Hexagonal Y6CoSb2 from first principles

Y6CoSb2 was derived from Y6CoBi2 (P-62m) by replacing Bi by Sb.

We optimised the atoms and lattice with plane-wave r2SCAN in VASP, keeping the symmetry. For comparison we relaxed it with PBEsol (VASP), the machine-learned potential PET-OMat-S and SOGGA11 (VASP).

Computing times, on virtual CPUs of a shared Intel Xeon server
Method | k-points | One run
r2SCAN (VASP) | 5×5×8 | not given
PBEsol (VASP) | 5×5×8 | not given
SOGGA11 (VASP) | 5×5×8 | not given
PET-OMat-S | n/a | under 1 s on 1 CPU
PBEsol+DMFT (w2dynamics) | 8×6×6 | 8.3 min on 8 CPUs
One run is the wall time to compute the 9-atom cell from scratch, at fixed geometry with those k-points, plus any analysis of its bands, orbitals and charges, which differs between methods. DMFT's k-points and times are for primitive cells, which can have fewer atoms, and one run covers its bands and all the iterations of its loop.

The properties listed below are for a state with no moment on Co. SOGGA11 is a GGA of the Minnesota family, which keeps the gradient expansion to second order and was otherwise fitted to molecules. The density of states is a broadened average over interpolated bands, and can be 20% or more from the value at the Fermi level itself.

Method | Formation energy (eV/atom) | Volume per atom (Å³) | Bulk modulus (GPa) | Density of states within 0.4 eV of E_F (states/eV per atom)
r2SCAN | −0.667 | 26.92 | n/a | 1.09
PBEsol | −0.641 | 25.68 | n/a | 1.16
PET-OMat-S | −0.615 | 26.81 | 58 | n/a
SOGGA11 | n/a | 28.19 | n/a | 1.20

It has no band gap in r2SCAN. Dynamical mean-field theory (PBEsol+DMFT in w2dynamics; U = 7.3 eV and J = 0.88 eV on Co d; a static U of 2 eV on Sb p) describes the paramagnet at 600 K. Such results depend on U and J, and some true Mott insulators stay metals. The paramagnet is a Fermi liquid. It has a mass enhancement of 1.1 and no large unscreened d moment.

At 0 K, PET-OMat-S finds a vibration that is very soft or unstable.

data_Y6CoSb2
_symmetry_space_group_name_H-M 'P-62m'
_symmetry_Int_Tables_number 189
_cell_length_a 8.253
_cell_length_b 8.253
_cell_length_c 4.108
_cell_angle_alpha 90
_cell_angle_beta 90
_cell_angle_gamma 120
loop_
_atom_site_label
_atom_site_fract_x
_atom_site_fract_y
_atom_site_fract_z
Co1 0 0 0
Y1 0 0.3992 0
Y2 0 0.7651 0.5
Sb1 0.3333 0.6667 0.5